Computed properties of Au3Cu4 (I4/mmm)

The starting structure is a calculated one from the Alexandria database (agm003258693).

Method
Our DFT code relaxed the cell in r2SCAN, with our DFT code's soft PAW datasets, plane waves to 500 eV, Gaussian smearing of 0.1 eV. A copy was also relaxed with PBEsol (our DFT code) and the machine-learned potential PET-OMat-S.

Computing times, on virtual CPUs of a shared AMD EPYC server
Method | k-points | One run
r2SCAN (our DFT code) | 11×11×11 | 90 s on 1 CPU
r2SCAN (VASP) | 11×11×11 | not given
PBEsol (our DFT code) | 11×11×11 | 62 s on 1 CPU
r2SCAN+SOC (our DFT code) | 11×11×11 | 64 s on 4 CPUs
HSE06 (our DFT code) | 10×10×10 | 36 s on 16 CPUs
PET-OMat-S | n/a | under 1 s on 1 CPU
One run is the wall time to compute the 7-atom cell from scratch, at fixed geometry with those k-points, plus any analysis of its bands, orbitals and charges, which differs between methods.

The density of states is a broadened average over interpolated bands, and can be 20% or more from the value at the Fermi level itself. The k-mesh alone can make changes of about 3% in the density of states, so its trend here is hardly resolved.

Properties
Formation energy (eV/atom): r2SCAN gives −0.020, PBEsol gives −0.018, PET-OMat-S gives −0.030
Volume per atom (Å³): r2SCAN gives 14.11, PBEsol gives 13.80, PET-OMat-S gives 14.49
Density of states at E_F (states/eV per atom): r2SCAN gives 0.29, PBEsol gives 0.30
Highest phonon at Γ (cm⁻¹): PBEsol gives 218, PET-OMat-S gives 201

It has no band gap in r2SCAN. It has none in HSE06 either.

Stability
At 0 K, PBEsol finds it unstable against strain.

Structure
{"space_group": "I4/mmm (No. 139)", "abc_angstrom": [3.048, 3.048, 21.26], "angles": [90, 90, 90], "sites": [["Cu", "4e", 0, 0, 0.1315], ["Cu", "4e", 0, 0, 0.4268], ["Au", "2a", 0, 0, 0], ["Au", "4e", 0, 0, 0.296]]}